Relaxed structures: Ti2C

Biaxial strain was applied to Ti2C in the (110) plane. Positive strain is tensile. The atoms and the rest of the lattice relaxed, so that the only stress is the imposed one.

Ti2C (Fd-3m), -1.6% biaxial strain in the (110) plane, relaxed in PBEsol (Quantum ESPRESSO):
{"group": "Imma", "cell": {"a": 5.948, "b": 6.104, "c": 8.412}, "sites": [["C", "4a", 0, 0, 0], ["C", "4d", 0.25, 0.25, 0.75], ["Ti", "8h", 0, 0.0129, 0.7541], ["Ti", "8i", 0.2392, 0.25, 0.9967]]}

Ti2C (Fd-3m), -0.8% biaxial strain in the (110) plane, relaxed in PBEsol (Quantum ESPRESSO):
{"group": "Imma", "cell": {"a": 5.996, "b": 6.073, "c": 8.48}, "sites": [["C", "4a", 0, 0, 0], ["C", "4d", 0.25, 0.25, 0.75], ["Ti", "8h", 0, 0.0123, 0.755], ["Ti", "8i", 0.2387, 0.25, 0.9954]]}

Ti2C (Fd-3m), +0.8% biaxial strain in the (110) plane, relaxed in PBEsol (Quantum ESPRESSO):
{"group": "Imma", "cell": {"a": 6.018, "b": 6.093, "c": 8.617}, "sites": [["C", "4a", 0, 0, 0], ["C", "4d", 0.25, 0.25, 0.75], ["Ti", "8h", 0, 0.0124, 0.7571], ["Ti", "8i", 0.2386, 0.25, 0.9933]]}

Ti2C (Fd-3m), +1.6% biaxial strain in the (110) plane, relaxed in PBEsol (Quantum ESPRESSO):
{"group": "Imma", "cell": {"a": 5.993, "b": 6.141, "c": 8.685}, "sites": [["C", "4a", 0, 0, 0], ["C", "4d", 0.25, 0.25, 0.75], ["Ti", "8h", 0, 0.013, 0.7583], ["Ti", "8i", 0.239, 0.25, 0.9925]]}

Ti2C (Fd-3m), +1.6% biaxial strain in the (110) plane, other dimensions held, relaxed in PBEsol (Quantum ESPRESSO):
{"group": "Imma", "cell": {"a": 6.045, "b": 6.141, "c": 8.685}, "sites": [["C", "4a", 0, 0, 0], ["C", "4d", 0.25, 0.25, 0.75], ["Ti", "8h", 0, 0.0137, 0.758], ["Ti", "8i", 0.2377, 0.25, 0.9925]]}
